Crystal record: InFeF4 (C2/c)

The starting structure is that of TlAlF4 (C2/c), with Al replaced by Fe, and Tl replaced by In.

Method
VASP relaxed the atoms and the lattice in PBE+U, with PBE PAW potentials (F, Fe_pv, In_d), a 520 eV cutoff, Gaussian smearing of 0.05 eV, U = 5.3 eV on Fe d and 5×5×5 k-points along the computed cell's own vectors. r2SCAN was run once at that geometry, with no U, from the same starting spins. The spins are collinear and spin–orbit coupling is left out, so no moment has an orbital part. An atom's moment is the part within a sphere round it, so the atoms' moments needn't add up to the cell's. In a test, such moments on V to Ni lay typically 0.2 to 0.4 μB from measured ordered moments. In a test, a search of spin orders like the one below ended with antiparallel spins for three in four known antiferromagnets, and with parallel ones for seven in eight ferromagnets.

Computing times, on virtual CPUs of a shared server
Method | k-points | Work | Runs | Total CPU time
PBE+U (VASP) | 5×5×5 | 1 cell of 12 atoms, relaxed | 10 | 5.6 h
r2SCAN (VASP) | 5×5×5 | 1 cell of 12 atoms, fixed geometry | 1 | 5.3 h
A total includes any relaxation, mostly from another method's geometry, and further runs for band edges, spin states, other properties or references, whose cells and meshes can differ.

The PBE+U formation energy is against the pure elements, each relaxed by the same method but with no U on Fe. It includes the fitted corrections of Wang et al. (2021) that the Materials Project uses: −0.462 eV for each F and −2.256 eV for each Fe. In a test on known compounds, such values lay typically 0.05 eV per atom from measured enthalpies, and over 0.18 in one case of ten. It doesn't show whether the crystal is stable against other compounds.

Structure
The crystal is monoclinic (C2/c). Its 12-atom cell in extended XYZ format, in Å:
12
Lattice="7.5391 -2.5965 -0.617 7.5391 2.5965 -0.617 -2.5036 0 5.0486" pbc="T T T"
F 4.091 1.978 3.091
F 7.232 1.978 3.248
F 8.484 -1.978 0.724
F 5.343 -1.978 0.567
F 2.4 -0.093 3.634
F 8.923 -0.093 2.705
F 10.175 0.093 0.181
F 3.652 0.093 1.11
Fe 2.518 1.298 2.216
Fe 3.77 -1.298 -0.308
In 6.913 1.245 0.645
In 5.661 -1.245 3.169

Spin moments in μB, in the same order of atoms:
PBE+U: 0.09 −0.09 0.09 −0.09 0.00 0.00 0.00 0.00 4.40 −4.40 0.00 0.00
r2SCAN: 0.11 −0.11 0.11 −0.11 0.00 0.00 0.00 0.00 4.23 −4.23 0.00 0.00

Results
Net spin moment of the 12-atom cell: PBE+U gives 0.00 μB, r2SCAN gives 0.00 μB
Formation energy: PBE+U gives −2.446 eV/atom
Volume: PBE+U gives 15.80 Å³ per atom

In PBE+U the state given has antiparallel spins that cancel, and a gap at the computed k-points. Its spins started with sizes of 5 μB on Fe. The crystal was first relaxed from a start with parallel spins, and two other patterns of signs were then tried at that geometry. The lower lay 61 meV per atom of Fe below the first state, so it was relaxed in its turn and is the one given. The first had parallel spins, with a net moment of 10.00 μB for this cell. An order that wasn't tried may lie lower. The relaxation kept the symmetry of the atoms and their starting spins. Any distortions of under 0.02 Å were then averaged out.